Relaxed structures: ZrMo2SiC4

In ZrMo2SiC4, every Mo atom was replaced by V, Cr or Nb. Each began in the structure of ZrMo2SiC4, and the atoms and the lattice relaxed within its symmetry.

ZrMo2SiC4 (P3m1), relaxed in MS-PBEl (VASP):
{"group": "P3m1", "cell": {"a": 3.432, "c": 10.148}, "sites": [["C", "1a", 0, 0, 0.7718], ["C", "1b", "1/3", "2/3", 0.0036], ["C", "1b", "1/3", "2/3", 0.4599], ["C", "1c", "2/3", "1/3", 0.2154], ["Mo", "1b", "1/3", "2/3", 0.2283], ["Mo", "1c", "2/3", "1/3", 0.4257], ["Si", "1a", 0, 0, 0.9559], ["Zr", "1b", "1/3", "2/3", 0.6914]]}

ZrV2SiC4 (P3m1), relaxed in PBEsol (VASP):
{"group": "P3m1", "cell": {"a": 3.338, "c": 9.851}, "sites": [["C", "1a", 0, 0, 0.7722], ["C", "1b", "1/3", "2/3", 0.0117], ["C", "1b", "1/3", "2/3", 0.4438], ["C", "1c", "2/3", "1/3", 0.2289], ["Si", "1a", 0, 0, 0.9618], ["V", "1b", "1/3", "2/3", 0.224], ["V", "1c", "2/3", "1/3", 0.4275], ["Zr", "1b", "1/3", "2/3", 0.6821]]}

ZrV2SiC4 (P3m1), relaxed in MS-PBEl (VASP):
{"group": "P3m1", "cell": {"a": 3.367, "c": 9.956}, "sites": [["C", "1a", 0, 0, 0.7726], ["C", "1b", "1/3", "2/3", 0.0115], ["C", "1b", "1/3", "2/3", 0.4446], ["C", "1c", "2/3", "1/3", 0.2298], ["Si", "1a", 0, 0, 0.9599], ["V", "1b", "1/3", "2/3", 0.2225], ["V", "1c", "2/3", "1/3", 0.4279], ["Zr", "1b", "1/3", "2/3", 0.6832]]}

ZrCr2SiC4 (P3m1), relaxed in PBEsol (VASP):
{"group": "P3m1", "cell": {"a": 3.263, "c": 9.793}, "sites": [["C", "1a", 0, 0, 0.7745], ["C", "1b", "1/3", "2/3", 0.0164], ["C", "1b", "1/3", "2/3", 0.4423], ["C", "1c", "2/3", "1/3", 0.2225], ["Cr", "1b", "1/3", "2/3", 0.2323], ["Cr", "1c", "2/3", "1/3", 0.4197], ["Si", "1a", 0, 0, 0.966], ["Zr", "1b", "1/3", "2/3", 0.6782]]}

ZrCr2SiC4 (P3m1), relaxed in MS-PBEl (VASP):
{"group": "P3m1", "cell": {"a": 3.291, "c": 9.87}, "sites": [["C", "1a", 0, 0, 0.7747], ["C", "1b", "1/3", "2/3", 0.0147], ["C", "1b", "1/3", "2/3", 0.443], ["C", "1c", "2/3", "1/3", 0.2237], ["Cr", "1b", "1/3", "2/3", 0.2325], ["Cr", "1c", "2/3", "1/3", 0.4192], ["Si", "1a", 0, 0, 0.965], ["Zr", "1b", "1/3", "2/3", 0.6793]]}

ZrNb2SiC4 (P3m1), relaxed in PBEsol (VASP):
{"group": "P3m1", "cell": {"a": 3.382, "c": 10.917}, "sites": [["C", "1a", 0, 0, 0.7727], ["C", "1b", "1/3", "2/3", 0.4928], ["C", "1b", "1/3", "2/3", 0.9881], ["C", "1c", "2/3", "1/3", 0.2402], ["Nb", "1b", "1/3", "2/3", 0.1858], ["Nb", "1c", "2/3", "1/3", 0.4303], ["Si", "1a", 0, 0, 0.9419], ["Zr", "1b", "1/3", "2/3", 0.7002]]}

ZrNb2SiC4 (P3m1), relaxed in MS-PBEl (VASP):
{"group": "P3m1", "cell": {"a": 3.4, "c": 11.015}, "sites": [["C", "1a", 0, 0, 0.7732], ["C", "1b", "1/3", "2/3", 0.4927], ["C", "1b", "1/3", "2/3", 0.9884], ["C", "1c", "2/3", "1/3", 0.2401], ["Nb", "1b", "1/3", "2/3", 0.1859], ["Nb", "1c", "2/3", "1/3", 0.4301], ["Si", "1a", 0, 0, 0.9413], ["Zr", "1b", "1/3", "2/3", 0.7003]]}

ZrV2SiC4 (P3m1), held on the lattice of ZrMo2SiC4, spin-polarized, relaxed in r2SCAN (VASP):
{"group": "P3m1", "cell": {"a": 3.431, "c": 10.138}, "sites": [["C", "1a", 0, 0, 0.7698], ["C", "1b", "1/3", "2/3", 0.007], ["C", "1b", "1/3", "2/3", 0.4539], ["C", "1c", "2/3", "1/3", 0.2358], ["Si", "1a", 0, 0, 0.9554], ["V", "1b", "1/3", "2/3", 0.2157], ["V", "1c", "2/3", "1/3", 0.4243], ["Zr", "1b", "1/3", "2/3", 0.6901]]}

ZrV2SiC4 (P3m1), held on the lattice of ZrMo2SiC4, spin-polarized, relaxed in PBEsol (VASP):
{"group": "P3m1", "cell": {"a": 3.416, "c": 10.031}, "sites": [["C", "1a", 0, 0, 0.7708], ["C", "1b", "1/3", "2/3", 0.0124], ["C", "1b", "1/3", "2/3", 0.4448], ["C", "1c", "2/3", "1/3", 0.2333], ["Si", "1a", 0, 0, 0.9591], ["V", "1b", "1/3", "2/3", 0.2221], ["V", "1c", "2/3", "1/3", 0.4256], ["Zr", "1b", "1/3", "2/3", 0.6838]]}

ZrV2SiC4 (P3m1), held on the lattice of ZrMo2SiC4, spin-polarized, relaxed in MS-PBEl (VASP):
{"group": "P3m1", "cell": {"a": 3.432, "c": 10.148}, "sites": [["C", "1a", 0, 0, 0.7696], ["C", "1b", "1/3", "2/3", 0.0069], ["C", "1b", "1/3", "2/3", 0.4531], ["C", "1c", "2/3", "1/3", 0.2349], ["Si", "1a", 0, 0, 0.9561], ["V", "1b", "1/3", "2/3", 0.2177], ["V", "1c", "2/3", "1/3", 0.4247], ["Zr", "1b", "1/3", "2/3", 0.689]]}
